Crystal record: La2Pd (Pnma)

La2Pd was modelled from Y2Pt (Pnma) by replacing Y by La, then replacing Pt by Pd.

How was it computed?
The geometry is from r2SCAN (VASP, 450 eV cutoff) under symmetry constraints. Values from PBEsol (VASP), the machine-learned potential PET-OMat-S and mBEEF (VASP) follow a separate relaxation.

Computing times, on virtual CPUs of a shared Intel Xeon server
Method | k-points | One run
r2SCAN (VASP) | 4×6×3 | not given
r2SCAN (GPAW) | 4×6×3 | 56 min on 8 CPUs
PBEsol (VASP) | 4×6×3 | not given
mBEEF (VASP) | 4×6×3 | not given
PET-OMat-S | n/a | under 1 s on 1 CPU
One run is the wall time to compute the 12-atom cell from scratch, at fixed geometry with those k-points, plus any analysis of its bands, orbitals and charges, which differs between methods.

mBEEF is a meta-GGA that was fitted to molecules, solids and adsorption together. The density of states is a broadened average over interpolated bands, and can be 20% or more from the value at the Fermi level itself.

What does the calculation predict?
Property | Method and value
Formation energy (eV/atom) | r2SCAN gives −0.581, PBEsol gives −0.503, PET-OMat-S gives −0.536, mBEEF gives −0.643
Volume per atom (Å³) | r2SCAN gives 29.27, PBEsol gives 27.55, PET-OMat-S gives 29.47, mBEEF gives 28.65
Bulk modulus (GPa) | PET-OMat-S gives 41
Density of states within 0.4 eV of E_F (states/eV per atom) | r2SCAN gives 1.00, PBEsol gives 1.05, mBEEF gives 1.00

It has no band gap in r2SCAN.

What is known of its stability?
At 0 K, PET-OMat-S finds no imaginary vibration in a supercell of 48 atoms.

Where are the atoms?
data_La2Pd
_symmetry_space_group_name_H-M 'Pnma'
_symmetry_Int_Tables_number 62
_cell_length_a 7.336
_cell_length_b 5.241
_cell_length_c 9.136
_cell_angle_alpha 90
_cell_angle_beta 90
_cell_angle_gamma 90
loop_
_atom_site_label
_atom_site_fract_x
_atom_site_fract_y
_atom_site_fract_z
La1 0.0014 0.25 0.8335
La2 0.1437 0.25 0.4023
Pd1 0.2427 0.25 0.078